Relaxed structures: Y5Sc3As2P6

In Y5Sc3As2P6, every P atom was replaced by Sb or Bi. Each began in the structure of Y5Sc3As2P6, and the atoms and the lattice relaxed within its symmetry.

Y5Sc3Sb6As2 (R-3m), relaxed in PBEsol (VASP):
{"group": "R-3m", "cell": {"a": 8.391, "c": 20.465}, "sites": [["As", "6c", 0, 0, 0.254], ["Sb", "18h", 0.0072, 0.5036, 0.2536], ["Sc", "9e", 0, 0.5, 0], ["Y", "3a", 0, 0, 0], ["Y", "3b", 0, 0, 0.5], ["Y", "9d", 0, 0.5, 0.5]]}

Y5Sc3Bi6As2 (R-3m), relaxed in PBEsol (VASP):
{"group": "R-3m", "cell": {"a": 8.528, "c": 20.807}, "sites": [["As", "6c", 0, 0, 0.2536], ["Bi", "18h", 0.0072, 0.5036, 0.2536], ["Sc", "9e", 0, 0.5, 0], ["Y", "3a", 0, 0, 0], ["Y", "3b", 0, 0, 0.5], ["Y", "9d", 0, 0.5, 0.5]]}
